Crystal record: AgHTe (P21/m)

AgHTe was modelled from NaHSe (P21/m) by replacing Se by Te, then replacing Na by Ag.

Our DFT code relaxed the cell in PBEsol, with our DFT code's soft PAW datasets, plane waves to 420 eV, Gaussian smearing of 0.02 eV. A copy was also relaxed with the hybrid HSE06 (our DFT code), the hybrid r2SCAN50+SOC (our DFT code) and r2SCAN (GPAW).

Computing times, on virtual CPUs of a shared AMD EPYC server
Method | k-points | One run
PBEsol (our DFT code) | 6×5×4 | 25 s on 1 CPU
r2SCAN (GPAW) | 6×5×4 | not given
HSE06 (our DFT code) | 4×4×3 | 50 s on 1 CPU
r2SCAN50+SOC (our DFT code) | 4×4×3 | 3 min on 4 CPUs
HSE06 (VASP) | 4×4×3 | not given
One run is the wall time to compute the 6-atom cell from scratch, at fixed geometry with those k-points, plus any analysis of its bands, orbitals and charges, which differs between methods. Semilocal runs correct the energies, forces and stresses of HSE06 (our DFT code), r2SCAN50+SOC (our DFT code) and HSE06 (VASP) for a coarse k-mesh, and a single run's time leaves them out.

An atom moved by 1.8 Å as the cell relaxed, so its bonds may not be those that it was built with. The cell's proportions changed by 53% as it relaxed. r2SCAN50 is a global hybrid on r2SCAN. r2SCAN50 typically makes a semiconductor's gap 2.2 eV too wide. The HSE06 k-mesh is coarse, which can put its gap about 0.1 eV off.

Property | PBEsol | HSE06 | r2SCAN50+SOC | r2SCAN
Band gap (eV) | 0.00 | 1.35 | 3.56 | n/a
Formation energy (eV/atom) | 0.089 | 0.016 | n/a | 0.062
Volume per atom (Å³) | 19.38 | 24.72 | 23.56 | 21.61
Bulk modulus (GPa) | 28 | n/a | n/a | 18
Harmonic-mean hole mass (m_e) | n/a | 0.30 | n/a | n/a
Shear modulus (GPa) | 17 | n/a | n/a | 11
Debye temperature from elasticity (K) | 193 | n/a | n/a | 161
Highest TO phonon at Γ (cm⁻¹) | 1535 | n/a | n/a | 1828

It has no band gap in PBEsol. It has none in HSE06 either. The machine-learned potential MACE-MPA-0 has no result, as it relaxes the crystal to another structure.

At 0 K, PBEsol finds no imaginary vibration at the zone centre. In PBEsol it is unstable against its elements.

{"space_group": "P21/m (No. 11)", "abc_angstrom": [4.893, 4.785, 4.98], "angles": [90, 94.01, 90], "sites": [["H", "2e", 0.3722, 0.25, 0.0727], ["Ag", "2e", 0.6122, 0.25, 0.4117], ["Te", "2e", 0.1694, 0.25, 0.7681]]}